Relaxed structures: Al8P3As2Sb3

One point defect at a time was put into Al8P3As2Sb3: Al-on-P antisite (site 3 of 3); Sb-on-Al antisite (next to 1 As and 3 Sb); As-on-Sb antisite (site 1 of 3). The perfect cell has 48 atoms. Its lattice was held, and the atoms relaxed.

Al8P3As2Sb3 (P3m1), relaxed in LDA (CP2K):
{"group": "P3m1", "cell": {"a": 4.04, "c": 26.66}, "sites": [["Al", "1a", 0, 0, 0.1167], ["Al", "1a", 0, 0, 0.3759], ["Al", "1a", 0, 0, 0.6278], ["Al", "1a", 0, 0, 0.8864], ["Al", "1b", "1/3", "2/3", 0.0017], ["Al", "1b", "1/3", "2/3", 0.2381], ["Al", "1b", "1/3", "2/3", 0.4903], ["Al", "1b", "1/3", "2/3", 0.765], ["As", "1a", 0, 0, 0.2087], ["As", "1b", "1/3", "2/3", 0.8567], ["P", "1a", 0, 0, 0.4645], ["P", "1a", 0, 0, 0.9752], ["P", "1b", "1/3", "2/3", 0.0905], ["Sb", "1a", 0, 0, 0.7262], ["Sb", "1b", "1/3", "2/3", 0.3368], ["Sb", "1b", "1/3", "2/3", 0.5891]]}

A neutral Al-on-P antisite (site 3 of 3) in Al8P3As2Sb3 (P3m1), 48-atom cell, spin-polarized, relaxed in PBE (VASP):
{"group": "P31m", "cell": {"a": 7.121, "c": 27.133}, "sites": [["Al", "1a", 0, 0, 0.0209], ["Al", "1a", 0, 0, 0.118], ["Al", "1a", 0, 0, 0.3715], ["Al", "1a", 0, 0, 0.6236], ["Al", "1a", 0, 0, 0.8852], ["Al", "2b", "1/3", "2/3", 0.1115], ["Al", "2b", "1/3", "2/3", 0.3729], ["Al", "2b", "1/3", "2/3", 0.6238], ["Al", "2b", "1/3", "2/3", 0.8827], ["Al", "3c", 0, 0.3321, 0.7628], ["Al", "3c", 0, 0.3332, 0.5109], ["Al", "3c", 0, 0.3361, 0.2343], ["Al", "3c", 0, 0.3528, 0.9976], ["As", "1a", 0, 0, 0.7925], ["As", "2b", "1/3", "2/3", 0.7907], ["As", "3c", 0, 0.3376, 0.1433], ["P", "1a", 0, 0, 0.5356], ["P", "2b", "1/3", "2/3", 0.0239], ["P", "2b", "1/3", "2/3", 0.5357], ["P", "3c", 0, 0.337, 0.9084], ["Sb", "1a", 0, 0, 0.2731], ["Sb", "2b", "1/3", "2/3", 0.2749], ["Sb", "3c", 0, 0.3321, 0.4118], ["Sb", "3c", 0, 0.3329, 0.6635]]}

A neutral Sb-on-Al antisite (next to 1 As and 3 Sb) in Al8P3As2Sb3 (P3m1), 48-atom cell, relaxed in PBE (VASP):
{"group": "P31m", "cell": {"a": 7.121, "c": 27.133}, "sites": [["Al", "1a", 0, 0, 0.0078], ["Al", "1a", 0, 0, 0.5137], ["Al", "1a", 0, 0, 0.763], ["Al", "2b", "1/3", "2/3", 0.2333], ["Al", "2b", "1/3", "2/3", 0.5141], ["Al", "2b", "1/3", "2/3", 0.7646], ["Al", "2b", "1/3", "2/3", 0.9936], ["Al", "3c", 0, 0.6541, 0.1075], ["Al", "3c", 0, 0.6655, 0.3764], ["Al", "3c", 0, 0.666, 0.6262], ["Al", "3c", 0, 0.6729, 0.8845], ["As", "1a", 0, 0, 0.1113], ["As", "2b", "1/3", "2/3", 0.1424], ["As", "3c", 0, 0.6689, 0.7923], ["P", "1a", 0, 0, 0.9147], ["P", "2b", "1/3", "2/3", 0.9062], ["P", "3c", 0, 0.6495, 0.0202], ["P", "3c", 0, 0.6667, 0.5379], ["Sb", "1a", 0, 0, 0.2248], ["Sb", "1a", 0, 0, 0.414], ["Sb", "1a", 0, 0, 0.6644], ["Sb", "2b", "1/3", "2/3", 0.4149], ["Sb", "2b", "1/3", "2/3", 0.6653], ["Sb", "3c", 0, 0.6567, 0.2777]]}

A neutral Sb-on-Al antisite (next to 1 As and 3 Sb) in Al8P3As2Sb3 (P3m1), 48-atom cell, relaxed in LDA (CP2K):
{"group": "P31m", "cell": {"a": 6.998, "c": 26.66}, "sites": [["Al", "1a", 0, 0, 0.0079], ["Al", "1a", 0, 0, 0.5131], ["Al", "1a", 0, 0, 0.7624], ["Al", "2b", "1/3", "2/3", 0.2343], ["Al", "2b", "1/3", "2/3", 0.5134], ["Al", "2b", "1/3", "2/3", 0.764], ["Al", "2b", "1/3", "2/3", 0.9936], ["Al", "3c", 0, 0.6534, 0.1084], ["Al", "3c", 0, 0.6658, 0.3765], ["Al", "3c", 0, 0.6659, 0.6263], ["Al", "3c", 0, 0.6731, 0.8839], ["As", "1a", 0, 0, 0.1118], ["As", "2b", "1/3", "2/3", 0.1434], ["As", "3c", 0, 0.6689, 0.7917], ["P", "1a", 0, 0, 0.9146], ["P", "2b", "1/3", "2/3", 0.9059], ["P", "3c", 0, 0.6498, 0.0206], ["P", "3c", 0, 0.6667, 0.5377], ["Sb", "1a", 0, 0, 0.2247], ["Sb", "1a", 0, 0, 0.4138], ["Sb", "1a", 0, 0, 0.664], ["Sb", "2b", "1/3", "2/3", 0.4145], ["Sb", "2b", "1/3", "2/3", 0.665], ["Sb", "3c", 0, 0.6573, 0.278]]}

A neutral As-on-Sb antisite (site 1 of 3) in Al8P3As2Sb3 (P3m1), 48-atom cell, relaxed in PBE (VASP):
{"group": "P31m", "cell": {"a": 7.121, "c": 27.133}, "sites": [["Al", "1a", 0, 0, 0.2348], ["Al", "1a", 0, 0, 0.5103], ["Al", "1a", 0, 0, 0.7567], ["Al", "1a", 0, 0, 0.9975], ["Al", "2b", "1/3", "2/3", 0.2344], ["Al", "2b", "1/3", "2/3", 0.513], ["Al", "2b", "1/3", "2/3", 0.7616], ["Al", "2b", "1/3", "2/3", 0.997], ["Al", "3c", 0, 0.6647, 0.3731], ["Al", "3c", 0, 0.6667, 0.1124], ["Al", "3c", 0, 0.6684, 0.8821], ["Al", "3c", 0, 0.6846, 0.6267], ["As", "1a", 0, 0, 0.1427], ["As", "1a", 0, 0, 0.663], ["As", "2b", "1/3", "2/3", 0.1425], ["As", "3c", 0, 0.6698, 0.7898], ["P", "1a", 0, 0, 0.9089], ["P", "2b", "1/3", "2/3", 0.9081], ["P", "3c", 0, 0.6665, 0.0237], ["P", "3c", 0, 0.6702, 0.5381], ["Sb", "1a", 0, 0, 0.4112], ["Sb", "2b", "1/3", "2/3", 0.4133], ["Sb", "2b", "1/3", "2/3", 0.6629], ["Sb", "3c", 0, 0.666, 0.2741]]}

A neutral As-on-Sb antisite (site 1 of 3) in Al8P3As2Sb3 (P3m1), 48-atom cell, relaxed in LDA (CP2K):
{"group": "P31m", "cell": {"a": 6.998, "c": 26.66}, "sites": [["Al", "1a", 0, 0, 0.2356], ["Al", "1a", 0, 0, 0.5097], ["Al", "1a", 0, 0, 0.7564], ["Al", "1a", 0, 0, 0.9977], ["Al", "2b", "1/3", "2/3", 0.2351], ["Al", "2b", "1/3", "2/3", 0.5123], ["Al", "2b", "1/3", "2/3", 0.7611], ["Al", "2b", "1/3", "2/3", 0.9972], ["Al", "3c", 0, 0.6647, 0.3732], ["Al", "3c", 0, 0.6667, 0.1132], ["Al", "3c", 0, 0.6683, 0.8816], ["Al", "3c", 0, 0.6842, 0.6267], ["As", "1a", 0, 0, 0.1434], ["As", "1a", 0, 0, 0.6629], ["As", "2b", "1/3", "2/3", 0.1432], ["As", "3c", 0, 0.6697, 0.7893], ["P", "1a", 0, 0, 0.9088], ["P", "2b", "1/3", "2/3", 0.908], ["P", "3c", 0, 0.6664, 0.0241], ["P", "3c", 0, 0.6701, 0.5377], ["Sb", "1a", 0, 0, 0.4108], ["Sb", "2b", "1/3", "2/3", 0.4129], ["Sb", "2b", "1/3", "2/3", 0.6626], ["Sb", "3c", 0, 0.666, 0.2744]]}
